Computed properties of MgSeO3 (P21/c)

MgSeO3 was modelled from HgSeO3 (P21/c) by replacing Hg by Mg.

We optimised the atoms and lattice with plane-wave r2SCAN+D3(BJ) in VASP, keeping the symmetry. We then ran the hybrid HSE06@PBE (GPAW) and LDA (GPAW) on the result. For comparison we relaxed it with rev-vdW-DF2 (VASP).

Computing times, on virtual CPUs of a shared AMD EPYC server
Method | k-points | One run
r2SCAN+D3(BJ) (VASP) | 5×2×3 | not given
r2SCAN+D3(BJ) (GPAW) | 5×2×3 | 22 min on 8 CPUs
rev-vdW-DF2 (VASP) | 5×2×3 | not given
LDA (GPAW) | 5×2×3 | 4.7 min on 4 CPUs
r2SCAN+D3(BJ) (GPAW, second run) | 5×2×3 | 25 min on 8 CPUs
HSE06@PBE (GPAW) | 3×1×2 | 2.2 min on 4 CPUs
One run is the wall time to compute the 20-atom cell from scratch, at fixed geometry with those k-points, plus any analysis of its bands, orbitals and charges, which differs between methods.

The cell's proportions changed by 69% as it relaxed.

data_MgSeO3
_symmetry_space_group_name_H-M 'P21/c'
_symmetry_Int_Tables_number 14
_cell_length_a 5.106
_cell_length_b 10.228
_cell_length_c 5.415
_cell_angle_alpha 90
_cell_angle_beta 109.56
_cell_angle_gamma 90
loop_
_atom_site_label
_atom_site_fract_x
_atom_site_fract_y
_atom_site_fract_z
O1 0.8268 0.4562 0.1011
O2 0.4338 0.3062 0.182
O3 0.9311 0.1782 0.0423
Se1 0.3265 0.9176 0.1685
Mg1 0.0619 0.1492 0.4353

Mg has 5 O at 1.97 to 2.08 Å; Se has 3 O at 1.67 to 1.73 Å.

Property | r2SCAN+D3(BJ) | HSE06@PBE | rev-vdW-DF2 | LDA
Band gap (eV) | 4.81 | 5.87 | 4.19 | 4.28
Formation energy (eV/atom) | −1.836 | n/a | −1.794 | n/a
Volume per atom (Å³) | 13.32 | n/a | 13.66 | n/a
Harmonic-mean electron mass (m_e) | 1.639 | n/a | 1.526 | 1.616
Harmonic-mean hole mass (m_e) | 1.71 | n/a | 1.85 | 1.74
Highest TO phonon at Γ (cm⁻¹) | n/a | n/a | 830 | n/a

In r2SCAN+D3(BJ) the gap is indirect; the valence edge is mainly O p; the conduction edge is mainly O p and Se p. The machine-learned potential SevenNet-0+D3(BJ) has no result, as it relaxes the crystal to another structure.

At 0 K, rev-vdW-DF2 finds no imaginary vibration at the zone centre.